Relaxed structures: MgLu2Al

In MgLu2Al, every Al atom was replaced by Ga, In or Ta. Each began in the structure of MgLu2Al, and the atoms and the lattice relaxed within its symmetry.

MgLu2Al (Fm-3m), relaxed in vdW-DF-cx (VASP):
{"group": "Fm-3m", "cell": {"a": 7.116}, "sites": [["Al", "4b", 0, 0, 0.5], ["Lu", "8c", 0.25, 0.25, 0.25], ["Mg", "4a", 0, 0, 0]]}

MgLu2Al (Fm-3m), relaxed in r2SCAN+rVV10 (VASP):
{"group": "Fm-3m", "cell": {"a": 7.149}, "sites": [["Al", "4b", 0, 0, 0.5], ["Lu", "8c", 0.25, 0.25, 0.25], ["Mg", "4a", 0, 0, 0]]}

MgLu2Ga (Fm-3m), relaxed in vdW-DF-cx (VASP):
{"group": "Fm-3m", "cell": {"a": 7.052}, "sites": [["Ga", "4b", 0, 0, 0.5], ["Lu", "8c", 0.25, 0.25, 0.25], ["Mg", "4a", 0, 0, 0]]}

MgLu2Ga (Fm-3m), relaxed in r2SCAN+rVV10 (VASP):
{"group": "Fm-3m", "cell": {"a": 7.089}, "sites": [["Ga", "4b", 0, 0, 0.5], ["Lu", "8c", 0.25, 0.25, 0.25], ["Mg", "4a", 0, 0, 0]]}

MgLu2In (Fm-3m), relaxed in PBEsol (GPAW):
{"group": "Fm-3m", "cell": {"a": 7.252}, "sites": [["In", "4b", 0, 0, 0.5], ["Lu", "8c", 0.25, 0.25, 0.25], ["Mg", "4a", 0, 0, 0]]}

MgLu2In (Fm-3m), relaxed in vdW-DF-cx (VASP):
{"group": "Fm-3m", "cell": {"a": 7.271}, "sites": [["In", "4b", 0, 0, 0.5], ["Lu", "8c", 0.25, 0.25, 0.25], ["Mg", "4a", 0, 0, 0]]}

MgLu2In (Fm-3m), relaxed in r2SCAN+rVV10 (VASP):
{"group": "Fm-3m", "cell": {"a": 7.311}, "sites": [["In", "4b", 0, 0, 0.5], ["Lu", "8c", 0.25, 0.25, 0.25], ["Mg", "4a", 0, 0, 0]]}

MgLu2Ta (Fm-3m), relaxed in vdW-DF-cx (VASP):
{"group": "Fm-3m", "cell": {"a": 7.092}, "sites": [["Lu", "8c", 0.25, 0.25, 0.25], ["Mg", "4a", 0, 0, 0], ["Ta", "4b", 0, 0, 0.5]]}

MgLu2Ta (Fm-3m), relaxed in r2SCAN+rVV10 (VASP):
{"group": "Fm-3m", "cell": {"a": 7.169}, "sites": [["Lu", "8c", 0.25, 0.25, 0.25], ["Mg", "4a", 0, 0, 0], ["Ta", "4b", 0, 0, 0.5]]}

MgLu2Ga (Fm-3m), held on the lattice of MgLu2Al, relaxed in PBEsol (GPAW):
{"group": "Fm-3m", "cell": {"a": 7.101}, "sites": [["Ga", "4b", 0, 0, 0.5], ["Lu", "8c", 0.25, 0.25, 0.25], ["Mg", "4a", 0, 0, 0]]}

MgLu2Ga (Fm-3m), held on the lattice of MgLu2Al, relaxed in vdW-DF-cx (VASP):
{"group": "Fm-3m", "cell": {"a": 7.116}, "sites": [["Ga", "4b", 0, 0, 0.5], ["Lu", "8c", 0.25, 0.25, 0.25], ["Mg", "4a", 0, 0, 0]]}

MgLu2Ga (Fm-3m), held on the lattice of MgLu2Al, relaxed in r2SCAN+rVV10 (VASP):
{"group": "Fm-3m", "cell": {"a": 7.15}, "sites": [["Ga", "4b", 0, 0, 0.5], ["Lu", "8c", 0.25, 0.25, 0.25], ["Mg", "4a", 0, 0, 0]]}
